Relaxed structures: Zr4TiZn

In Zr4TiZn, every Zn atom was replaced by Cu, Ga or Ag. Each began in the structure of Zr4TiZn, and the atoms and the lattice relaxed within its symmetry.

Zr4TiZn (P4/mmm), relaxed in optB88-vdW (VASP):
{"group": "P4/mmm", "cell": {"a": 3.111, "c": 12.725}, "sites": [["Ti", "1a", 0, 0, 0], ["Zn", "1d", 0.5, 0.5, 0.5], ["Zr", "2g", 0, 0, 0.3462], ["Zr", "2h", 0.5, 0.5, 0.1624]]}

Zr4TiZn (P4/mmm), relaxed in r2SCAN+SOC (our DFT code):
{"group": "P4/mmm", "cell": {"a": 3.15, "c": 12.542}, "sites": [["Ti", "1a", 0, 0, 0], ["Zn", "1d", 0.5, 0.5, 0.5], ["Zr", "2g", 0, 0, 0.3489], ["Zr", "2h", 0.5, 0.5, 0.1647]]}

Zr4TiCu (P4/mmm), relaxed in PBEsol (our DFT code):
{"group": "P4/mmm", "cell": {"a": 3.112, "c": 12.07}, "sites": [["Cu", "1d", 0.5, 0.5, 0.5], ["Ti", "1a", 0, 0, 0], ["Zr", "2g", 0, 0, 0.3548], ["Zr", "2h", 0.5, 0.5, 0.1685]]}

Zr4TiCu (P4/mmm), relaxed in optB88-vdW (VASP):
{"group": "P4/mmm", "cell": {"a": 3.147, "c": 12.17}, "sites": [["Cu", "1d", 0.5, 0.5, 0.5], ["Ti", "1a", 0, 0, 0], ["Zr", "2g", 0, 0, 0.3536], ["Zr", "2h", 0.5, 0.5, 0.168]]}

Zr4TiCu (P4/mmm), relaxed in r2SCAN+SOC (our DFT code):
{"group": "P4/mmm", "cell": {"a": 3.169, "c": 12.122}, "sites": [["Cu", "1d", 0.5, 0.5, 0.5], ["Ti", "1a", 0, 0, 0], ["Zr", "2g", 0, 0, 0.3557], ["Zr", "2h", 0.5, 0.5, 0.17]]}

Zr4TiGa (P4/mmm), relaxed in PBEsol (our DFT code):
{"group": "P4/mmm", "cell": {"a": 3.079, "c": 12.694}, "sites": [["Ga", "1d", 0.5, 0.5, 0.5], ["Ti", "1a", 0, 0, 0], ["Zr", "2g", 0, 0, 0.3479], ["Zr", "2h", 0.5, 0.5, 0.1616]]}

Zr4TiGa (P4/mmm), relaxed in optB88-vdW (VASP):
{"group": "P4/mmm", "cell": {"a": 3.118, "c": 12.755}, "sites": [["Ga", "1d", 0.5, 0.5, 0.5], ["Ti", "1a", 0, 0, 0], ["Zr", "2g", 0, 0, 0.347], ["Zr", "2h", 0.5, 0.5, 0.1611]]}

Zr4TiGa (P4/mmm), relaxed in r2SCAN+SOC (our DFT code):
{"group": "P4/mmm", "cell": {"a": 3.128, "c": 12.8}, "sites": [["Ga", "1d", 0.5, 0.5, 0.5], ["Ti", "1a", 0, 0, 0], ["Zr", "2g", 0, 0, 0.3486], ["Zr", "2h", 0.5, 0.5, 0.1624]]}

Zr4TiAg (P4/mmm), relaxed in PBEsol (our DFT code):
{"group": "P4/mmm", "cell": {"a": 3.087, "c": 12.792}, "sites": [["Ag", "1d", 0.5, 0.5, 0.5], ["Ti", "1a", 0, 0, 0], ["Zr", "2g", 0, 0, 0.3387], ["Zr", "2h", 0.5, 0.5, 0.1611]]}

Zr4TiAg (P4/mmm), relaxed in optB88-vdW (VASP):
{"group": "P4/mmm", "cell": {"a": 3.127, "c": 12.866}, "sites": [["Ag", "1d", 0.5, 0.5, 0.5], ["Ti", "1a", 0, 0, 0], ["Zr", "2g", 0, 0, 0.3374], ["Zr", "2h", 0.5, 0.5, 0.1608]]}

Zr4TiAg (P4/mmm), relaxed in r2SCAN+SOC (our DFT code):
{"group": "P4/mmm", "cell": {"a": 3.161, "c": 12.738}, "sites": [["Ag", "1d", 0.5, 0.5, 0.5], ["Ti", "1a", 0, 0, 0], ["Zr", "2g", 0, 0, 0.3392], ["Zr", "2h", 0.5, 0.5, 0.1626]]}
